Crystal record: KNaGa2O4 (C2/m)

KNaGa2O4 was modelled from KNaIn2O4 (C2/m; itself made from NaRhO2 by substitution) by replacing In by Ga.

Method
PBEsol: plane-wave DFT (VASP), gave the structure
MACE-MPA-0: machine-learned potential, relaxed for itself

Computing times, on virtual CPUs of a shared server
Method | k-points | One run
PBEsol (VASP) | 8×8×4 | 4.3 min on 1 CPU
MACE-MPA-0 | n/a | under 1 s on 1 CPU
One run is the wall time to compute the 8-atom cell from scratch, at fixed geometry with those k-points, plus any analysis of its bands, orbitals and charges, which differs between methods.

Properties
Band gap (eV): PBEsol gives 3.00
Formation energy (eV/atom): PBEsol gives −1.829, MACE-MPA-0 gives −1.860
Volume per atom (Å³): PBEsol gives 11.36, MACE-MPA-0 gives 11.75
Mean static permittivity: PBEsol gives 13.0
Bulk modulus (GPa): PBEsol gives 121, MACE-MPA-0 gives 104
Harmonic-mean electron mass (m_e): PBEsol gives 0.303
Long-wavelength refractive index: PBEsol gives 1.92
Shear modulus (GPa): PBEsol gives 64, MACE-MPA-0 gives 56
Debye temperature from elasticity (K): PBEsol gives 534, MACE-MPA-0 gives 502

In PBEsol the gap is indirect; the valence edge is mainly O p.

Stability
At 0 K, PBEsol finds no imaginary vibration at the zone centre.

Structure
data_KNaGa2O4
_symmetry_space_group_name_H-M 'C2/m'
_symmetry_Int_Tables_number 12
_cell_length_a 11.518
_cell_length_b 3.028
_cell_length_c 5.264
_cell_angle_alpha 90
_cell_angle_beta 98.27
_cell_angle_gamma 90
loop_
_atom_site_label
_atom_site_fract_x
_atom_site_fract_y
_atom_site_fract_z
O1 0.1548 0 0.3955
O2 0.3382 0 0.1208
Na1 0 0.5 0.5
K1 0 0 0
Ga1 0.2501 0 0.7473

K has 6 O at 2.54 to 2.55 Å; Na has 6 O at 2.46 to 2.53 Å; Ga has 6 O at 2.00 to 2.08 Å.